Relaxed structures: Al4As3Sb

In Al4As3Sb, a fraction x of the As atoms was replaced by P. Every composition used one cell of 8 atoms with 3 of these sites, and the atoms and the lattice relaxed.

Al4P3Sb (Cm), relaxed in PBE (VASP):
{"group": "Cm", "cell": {"a": 13.317, "b": 4.016, "c": 6.96, "beta": 100.04}, "sites": [["Al", "2a", 0.0161, 0, 0.0054], ["Al", "2a", 0.2405, 0, 0.7222], ["Al", "2a", 0.2469, 0.5, 0.2715], ["Al", "2a", 0.4963, 0, 0.5001], ["P", "2a", 0.0586, 0, 0.6793], ["P", "2a", 0.0652, 0.5, 0.1971], ["P", "2a", 0.3123, 0, 0.4354], ["Sb", "2a", 0.3141, 0.5, 0.939]]}
